Relaxed structures: MgHfPtZn

Biaxial strain was applied to MgHfPtZn in the (001) plane. Positive strain is tensile. The atoms and the rest of the lattice relaxed, so that the only stress is the imposed one.

MgHfPtZn (F-43m), relaxed in optB86b-vdW (VASP):
{"group": "F-43m", "cell": {"a": 6.463}, "sites": [["Hf", "4b", 0, 0, 0.5], ["Mg", "4a", 0, 0, 0], ["Pt", "4c", 0.25, 0.25, 0.25], ["Zn", "4d", 0.25, 0.25, 0.75]]}

MgHfPtZn (F-43m), relaxed in TM (VASP):
{"group": "F-43m", "cell": {"a": 6.422}, "sites": [["Hf", "4b", 0, 0, 0.5], ["Mg", "4a", 0, 0, 0], ["Pt", "4c", 0.25, 0.25, 0.25], ["Zn", "4d", 0.25, 0.25, 0.75]]}

MgHfPtZn (F-43m), relaxed in HSE12s (our DFT code):
{"group": "F-43m", "cell": {"a": 6.482}, "sites": [["Hf", "4b", 0, 0, 0.5], ["Mg", "4a", 0, 0, 0], ["Pt", "4d", 0.25, 0.25, 0.75], ["Zn", "4c", 0.25, 0.25, 0.25]]}

MgHfPtZn (F-43m), relaxed in LDA (SIESTA):
{"group": "F-43m", "cell": {"a": 6.353}, "sites": [["Hf", "4b", 0, 0, 0.5], ["Mg", "4a", 0, 0, 0], ["Pt", "4c", 0.25, 0.25, 0.25], ["Zn", "4d", 0.25, 0.25, 0.75]]}

MgHfPtZn (F-43m), -1.5% biaxial strain in the (001) plane, relaxed in r2SCAN (our DFT code):
{"group": "I-4m2", "cell": {"a": 4.502, "c": 6.612}, "sites": [["Hf", "2b", 0, 0, 0.5], ["Mg", "2a", 0, 0, 0], ["Pt", "2d", 0, 0.5, 0.75], ["Zn", "2c", 0, 0.5, 0.25]]}

MgHfPtZn (F-43m), -1.5% biaxial strain in the (001) plane, relaxed in PBEsol (our DFT code):
{"group": "I-4m2", "cell": {"a": 4.481, "c": 6.584}, "sites": [["Hf", "2b", 0, 0, 0.5], ["Mg", "2a", 0, 0, 0], ["Pt", "2d", 0, 0.5, 0.75], ["Zn", "2c", 0, 0.5, 0.25]]}

MgHfPtZn (F-43m), -1.5% biaxial strain in the (001) plane, relaxed in optB86b-vdW (VASP):
{"group": "I-4m2", "cell": {"a": 4.501, "c": 6.615}, "sites": [["Hf", "2b", 0, 0, 0.5], ["Mg", "2a", 0, 0, 0], ["Pt", "2d", 0, 0.5, 0.75], ["Zn", "2c", 0, 0.5, 0.25]]}

MgHfPtZn (F-43m), -1.5% biaxial strain in the (001) plane, relaxed in TM (VASP):
{"group": "I-4m2", "cell": {"a": 4.473, "c": 6.576}, "sites": [["Hf", "2b", 0, 0, 0.5], ["Mg", "2a", 0, 0, 0], ["Pt", "2d", 0, 0.5, 0.75], ["Zn", "2c", 0, 0.5, 0.25]]}

MgHfPtZn (F-43m), -1.5% biaxial strain in the (001) plane, relaxed in HSE06 (our DFT code):
{"group": "I-4m2", "cell": {"a": 4.513, "c": 6.619}, "sites": [["Hf", "2b", 0, 0, 0.5], ["Mg", "2a", 0, 0, 0], ["Pt", "2d", 0, 0.5, 0.75], ["Zn", "2c", 0, 0.5, 0.25]]}

MgHfPtZn (F-43m), -1.5% biaxial strain in the (001) plane, relaxed in HSE12s (our DFT code):
{"group": "I-4m2", "cell": {"a": 4.515, "c": 6.622}, "sites": [["Hf", "2b", 0, 0, 0.5], ["Mg", "2a", 0, 0, 0], ["Pt", "2d", 0, 0.5, 0.75], ["Zn", "2c", 0, 0.5, 0.25]]}

MgHfPtZn (F-43m), -1.5% biaxial strain in the (001) plane, relaxed in LDA (SIESTA):
{"group": "I-4m2", "cell": {"a": 4.425, "c": 6.491}, "sites": [["Hf", "2b", 0, 0, 0.5], ["Mg", "2a", 0, 0, 0], ["Pt", "2d", 0, 0.5, 0.75], ["Zn", "2c", 0, 0.5, 0.25]]}

MgHfPtZn (F-43m), -0.75% biaxial strain in the (001) plane, relaxed in r2SCAN (our DFT code):
{"group": "I-4m2", "cell": {"a": 4.536, "c": 6.537}, "sites": [["Hf", "2b", 0, 0, 0.5], ["Mg", "2a", 0, 0, 0], ["Pt", "2d", 0, 0.5, 0.75], ["Zn", "2c", 0, 0.5, 0.25]]}

MgHfPtZn (F-43m), -0.75% biaxial strain in the (001) plane, relaxed in PBEsol (our DFT code):
{"group": "I-4m2", "cell": {"a": 4.515, "c": 6.508}, "sites": [["Hf", "2b", 0, 0, 0.5], ["Mg", "2a", 0, 0, 0], ["Pt", "2d", 0, 0.5, 0.75], ["Zn", "2c", 0, 0.5, 0.25]]}

MgHfPtZn (F-43m), -0.75% biaxial strain in the (001) plane, relaxed in optB86b-vdW (VASP):
{"group": "I-4m2", "cell": {"a": 4.536, "c": 6.538}, "sites": [["Hf", "2b", 0, 0, 0.5], ["Mg", "2a", 0, 0, 0], ["Pt", "2d", 0, 0.5, 0.75], ["Zn", "2c", 0, 0.5, 0.25]]}

MgHfPtZn (F-43m), -0.75% biaxial strain in the (001) plane, relaxed in TM (VASP):
{"group": "I-4m2", "cell": {"a": 4.507, "c": 6.495}, "sites": [["Hf", "2b", 0, 0, 0.5], ["Mg", "2a", 0, 0, 0], ["Pt", "2d", 0, 0.5, 0.75], ["Zn", "2c", 0, 0.5, 0.25]]}

MgHfPtZn (F-43m), -0.75% biaxial strain in the (001) plane, relaxed in HSE06 (our DFT code):
{"group": "I-4m2", "cell": {"a": 4.547, "c": 6.547}, "sites": [["Hf", "2b", 0, 0, 0.5], ["Mg", "2a", 0, 0, 0], ["Pt", "2d", 0, 0.5, 0.75], ["Zn", "2c", 0, 0.5, 0.25]]}

MgHfPtZn (F-43m), -0.75% biaxial strain in the (001) plane, relaxed in HSE12s (our DFT code):
{"group": "I-4m2", "cell": {"a": 4.549, "c": 6.551}, "sites": [["Hf", "2b", 0, 0, 0.5], ["Mg", "2a", 0, 0, 0], ["Pt", "2d", 0, 0.5, 0.75], ["Zn", "2c", 0, 0.5, 0.25]]}

MgHfPtZn (F-43m), -0.75% biaxial strain in the (001) plane, relaxed in LDA (SIESTA):
{"group": "I-4m2", "cell": {"a": 4.459, "c": 6.417}, "sites": [["Hf", "2b", 0, 0, 0.5], ["Mg", "2a", 0, 0, 0], ["Pt", "2d", 0, 0.5, 0.75], ["Zn", "2c", 0, 0.5, 0.25]]}

MgHfPtZn (F-43m), +0.75% biaxial strain in the (001) plane, relaxed in r2SCAN (our DFT code):
{"group": "I-4m2", "cell": {"a": 4.604, "c": 6.394}, "sites": [["Hf", "2b", 0, 0, 0.5], ["Mg", "2a", 0, 0, 0], ["Pt", "2c", 0, 0.5, 0.25], ["Zn", "2d", 0, 0.5, 0.75]]}

MgHfPtZn (F-43m), +0.75% biaxial strain in the (001) plane, relaxed in PBEsol (our DFT code):
{"group": "I-4m2", "cell": {"a": 4.583, "c": 6.364}, "sites": [["Hf", "2b", 0, 0, 0.5], ["Mg", "2a", 0, 0, 0], ["Pt", "2d", 0, 0.5, 0.75], ["Zn", "2c", 0, 0.5, 0.25]]}

MgHfPtZn (F-43m), +0.75% biaxial strain in the (001) plane, relaxed in optB86b-vdW (VASP):
{"group": "I-4m2", "cell": {"a": 4.604, "c": 6.394}, "sites": [["Hf", "2b", 0, 0, 0.5], ["Mg", "2a", 0, 0, 0], ["Pt", "2d", 0, 0.5, 0.75], ["Zn", "2c", 0, 0.5, 0.25]]}

MgHfPtZn (F-43m), +0.75% biaxial strain in the (001) plane, relaxed in TM (VASP):
{"group": "I-4m2", "cell": {"a": 4.575, "c": 6.355}, "sites": [["Hf", "2b", 0, 0, 0.5], ["Mg", "2a", 0, 0, 0], ["Pt", "2d", 0, 0.5, 0.75], ["Zn", "2c", 0, 0.5, 0.25]]}

MgHfPtZn (F-43m), +0.75% biaxial strain in the (001) plane, relaxed in HSE06 (our DFT code):
{"group": "I-4m2", "cell": {"a": 4.616, "c": 6.414}, "sites": [["Hf", "2b", 0, 0, 0.5], ["Mg", "2a", 0, 0, 0], ["Pt", "2d", 0, 0.5, 0.75], ["Zn", "2c", 0, 0.5, 0.25]]}

MgHfPtZn (F-43m), +0.75% biaxial strain in the (001) plane, relaxed in HSE12s (our DFT code):
{"group": "I-4m2", "cell": {"a": 4.618, "c": 6.416}, "sites": [["Hf", "2b", 0, 0, 0.5], ["Mg", "2a", 0, 0, 0], ["Pt", "2d", 0, 0.5, 0.75], ["Zn", "2c", 0, 0.5, 0.25]]}

MgHfPtZn (F-43m), +0.75% biaxial strain in the (001) plane, relaxed in LDA (SIESTA):
{"group": "I-4m2", "cell": {"a": 4.526, "c": 6.287}, "sites": [["Hf", "2b", 0, 0, 0.5], ["Mg", "2a", 0, 0, 0], ["Pt", "2c", 0, 0.5, 0.25], ["Zn", "2d", 0, 0.5, 0.75]]}

MgHfPtZn (F-43m), +1.5% biaxial strain in the (001) plane, relaxed in r2SCAN (our DFT code):
{"group": "I-4m2", "cell": {"a": 4.639, "c": 6.332}, "sites": [["Hf", "2b", 0, 0, 0.5], ["Mg", "2a", 0, 0, 0], ["Pt", "2d", 0, 0.5, 0.75], ["Zn", "2c", 0, 0.5, 0.25]]}

MgHfPtZn (F-43m), +1.5% biaxial strain in the (001) plane, relaxed in PBEsol (our DFT code):
{"group": "I-4m2", "cell": {"a": 4.617, "c": 6.299}, "sites": [["Hf", "2b", 0, 0, 0.5], ["Mg", "2a", 0, 0, 0], ["Pt", "2d", 0, 0.5, 0.75], ["Zn", "2c", 0, 0.5, 0.25]]}

MgHfPtZn (F-43m), +1.5% biaxial strain in the (001) plane, relaxed in optB86b-vdW (VASP):
{"group": "I-4m2", "cell": {"a": 4.638, "c": 6.329}, "sites": [["Hf", "2b", 0, 0, 0.5], ["Mg", "2a", 0, 0, 0], ["Pt", "2c", 0, 0.5, 0.25], ["Zn", "2d", 0, 0.5, 0.75]]}

MgHfPtZn (F-43m), +1.5% biaxial strain in the (001) plane, relaxed in TM (VASP):
{"group": "I-4m2", "cell": {"a": 4.61, "c": 6.293}, "sites": [["Hf", "2b", 0, 0, 0.5], ["Mg", "2a", 0, 0, 0], ["Pt", "2d", 0, 0.5, 0.75], ["Zn", "2c", 0, 0.5, 0.25]]}

MgHfPtZn (F-43m), +1.5% biaxial strain in the (001) plane, relaxed in HSE06 (our DFT code):
{"group": "I-4m2", "cell": {"a": 4.65, "c": 6.354}, "sites": [["Hf", "2b", 0, 0, 0.5], ["Mg", "2a", 0, 0, 0], ["Pt", "2c", 0, 0.5, 0.25], ["Zn", "2d", 0, 0.5, 0.75]]}

MgHfPtZn (F-43m), +1.5% biaxial strain in the (001) plane, relaxed in HSE12s (our DFT code):
{"group": "I-4m2", "cell": {"a": 4.652, "c": 6.357}, "sites": [["Hf", "2b", 0, 0, 0.5], ["Mg", "2a", 0, 0, 0], ["Pt", "2d", 0, 0.5, 0.75], ["Zn", "2c", 0, 0.5, 0.25]]}

MgHfPtZn (F-43m), +1.5% biaxial strain in the (001) plane, relaxed in LDA (SIESTA):
{"group": "I-4m2", "cell": {"a": 4.56, "c": 6.228}, "sites": [["Hf", "2b", 0, 0, 0.5], ["Mg", "2a", 0, 0, 0], ["Pt", "2d", 0, 0.5, 0.75], ["Zn", "2c", 0, 0.5, 0.25]]}

MgHfPtZn (F-43m), +1.5% biaxial strain in the (001) plane, other dimensions held, relaxed in r2SCAN (our DFT code):
{"group": "I-4m2", "cell": {"a": 4.639, "c": 6.463}, "sites": [["Hf", "2b", 0, 0, 0.5], ["Mg", "2a", 0, 0, 0], ["Pt", "2d", 0, 0.5, 0.75], ["Zn", "2c", 0, 0.5, 0.25]]}

MgHfPtZn (F-43m), +1.5% biaxial strain in the (001) plane, other dimensions held, relaxed in PBEsol (our DFT code):
{"group": "I-4m2", "cell": {"a": 4.617, "c": 6.433}, "sites": [["Hf", "2b", 0, 0, 0.5], ["Mg", "2a", 0, 0, 0], ["Pt", "2d", 0, 0.5, 0.75], ["Zn", "2c", 0, 0.5, 0.25]]}

MgHfPtZn (F-43m), +1.5% biaxial strain in the (001) plane, other dimensions held, relaxed in optB86b-vdW (VASP):
{"group": "I-4m2", "cell": {"a": 4.638, "c": 6.463}, "sites": [["Hf", "2b", 0, 0, 0.5], ["Mg", "2a", 0, 0, 0], ["Pt", "2c", 0, 0.5, 0.25], ["Zn", "2d", 0, 0.5, 0.75]]}

MgHfPtZn (F-43m), +1.5% biaxial strain in the (001) plane, other dimensions held, relaxed in TM (VASP):
{"group": "I-4m2", "cell": {"a": 4.61, "c": 6.423}, "sites": [["Hf", "2b", 0, 0, 0.5], ["Mg", "2a", 0, 0, 0], ["Pt", "2d", 0, 0.5, 0.75], ["Zn", "2c", 0, 0.5, 0.25]]}

MgHfPtZn (F-43m), +1.5% biaxial strain in the (001) plane, other dimensions held, relaxed in HSE06 (our DFT code):
{"group": "I-4m2", "cell": {"a": 4.65, "c": 6.479}, "sites": [["Hf", "2b", 0, 0, 0.5], ["Mg", "2a", 0, 0, 0], ["Pt", "2c", 0, 0.5, 0.25], ["Zn", "2d", 0, 0.5, 0.75]]}

MgHfPtZn (F-43m), +1.5% biaxial strain in the (001) plane, other dimensions held, relaxed in HSE12s (our DFT code):
{"group": "I-4m2", "cell": {"a": 4.652, "c": 6.482}, "sites": [["Hf", "2b", 0, 0, 0.5], ["Mg", "2a", 0, 0, 0], ["Pt", "2d", 0, 0.5, 0.75], ["Zn", "2c", 0, 0.5, 0.25]]}

MgHfPtZn (F-43m), +1.5% biaxial strain in the (001) plane, other dimensions held, relaxed in LDA (SIESTA):
{"group": "I-4m2", "cell": {"a": 4.56, "c": 6.353}, "sites": [["Hf", "2b", 0, 0, 0.5], ["Mg", "2a", 0, 0, 0], ["Pt", "2d", 0, 0.5, 0.75], ["Zn", "2c", 0, 0.5, 0.25]]}
